Relaxed structures: Cu3Al4

Films of Cu3Al4 with (100) faces were cut to different thicknesses. Each has the bulk's composition, and bare surfaces. Indices refer to the conventional cell of the ordered crystal (C2/m). On the cubic axes of the simpler crystal in which Al and Cu aren't told apart, (100) is of the type {221}. The in-plane lattice was held at the bulk's, and all atoms relaxed.

Cu3Al4 (C2/m), relaxed in PBE:
{"group": "C2/m", "cell": {"a": 8.822, "b": 2.873, "c": 7.865, "beta": 96.42}, "sites": [["Al", "4i", 0.0696, 0.5, 0.3056], ["Al", "4i", 0.2147, 0.5, 0.8536], ["Cu", "2a", 0, 0, 0], ["Cu", "4i", 0.1461, 0, 0.5778]]}

The (100) surface of Cu3Al4 (C2/m), 4.4 Å film, relaxed in PBE:
7
Lattice="2.8732 0 0 0 7.8653 0 0 0 16.7665" pbc="T T F"
Al 0 0.788 6.632
Cu 1.437 2.907 7.068
Al 0 4.961 7.645
Cu 1.437 7.369 8.383
Al 0 1.913 9.121
Cu 1.437 3.966 9.699
Al 0 6.086 10.135

The (100) surface of Cu3Al4 (C2/m), 8.8 Å film, relaxed in PBE:
14
Lattice="2.8732 0 0 0 7.8653 0 0 0 21.1488" pbc="T T F"
Al 0 0.799 6.537
Cu 1.437 2.959 7.117
Al 0 5.046 7.625
Cu 1.437 7.342 8.328
Al 0 1.879 8.98
Cu 1.437 3.939 9.697
Al 0 6.022 10.195
Al 1.437 0.356 10.954
Cu 0 2.439 11.452
Al 1.437 4.498 12.169
Cu 0 6.901 12.821
Al 1.437 1.332 13.523
Cu 0 3.418 14.032
Al 1.437 5.579 14.612

The (100) surface of Cu3Al4 (C2/m), 13.1 Å film, relaxed in PBE:
21
Lattice="2.8732 0 0 0 7.8653 0 0 0 25.5312" pbc="T T F"
Al 0 0.789 6.56
Cu 1.437 2.942 7.139
Al 0 5.014 7.661
Cu 1.437 7.316 8.363
Al 0 1.889 9.007
Cu 1.437 3.923 9.725
Al 0 5.996 10.225
Al 1.437 0.351 10.898
Cu 0 2.469 11.498
Al 1.437 4.557 12.169
Cu 0 6.874 12.766
Al 1.437 1.325 13.362
Cu 0 3.412 14.034
Al 1.437 5.53 14.633
Al 0 7.751 15.307
Cu 1.437 1.959 15.807
Al 0 3.992 16.524
Cu 1.437 6.431 17.168
Al 0 0.868 17.87
Cu 1.437 2.94 18.392
Al 0 5.093 18.972
